Relaxed structures: AlB3N4

In AlB3N4, every N atom was replaced by P, As or Sb. Each began in the structure of AlB3N4, and the atoms and the lattice relaxed within its symmetry.

AlB3Sb4 (P-6m2), unstable to distortion according to a learned potential, relaxed in PBE+D3(BJ) (VASP):
{"group": "P-6m2", "cell": {"a": 3.95, "c": 14.324}, "sites": [["Al", "1a", 0, 0, 0], ["B", "1b", 0, 0, 0.5], ["B", "2i", "2/3", "1/3", 0.2579], ["Sb", "1c", "1/3", "2/3", 0], ["Sb", "1d", "1/3", "2/3", 0.5], ["Sb", "2g", 0, 0, 0.2376]]}
